Relaxed structures: MnRh3B2C2

In MnRh3B2C2, every Rh atom was replaced by Ni, Ru, Pd or Au. Each began in the structure of MnRh3B2C2, and the atoms and the lattice relaxed within its symmetry.

MnRh3B2C2 (P-6m2), relaxed in LDA (VASP):
{"group": "P-6m2", "cell": {"a": 3.17, "c": 8.536}, "sites": [["B", "2g", 0, 0, 0.3728], ["C", "2g", 0, 0, 0.0904], ["Mn", "1e", "2/3", "1/3", 0], ["Rh", "1f", "2/3", "1/3", 0.5], ["Rh", "2h", "1/3", "2/3", 0.2427]]}

MnAu3B2C2 (P-6m2), held on the lattice of MnRh3B2C2, spin-polarized, relaxed in LDA (VASP):
{"group": "P-6m2", "cell": {"a": 3.17, "c": 8.538}, "sites": [["Au", "1f", "2/3", "1/3", 0.5], ["Au", "2h", "1/3", "2/3", 0.2324], ["B", "2g", 0, 0, 0.3715], ["C", "2g", 0, 0, 0.0806], ["Mn", "1e", "2/3", "1/3", 0]]}
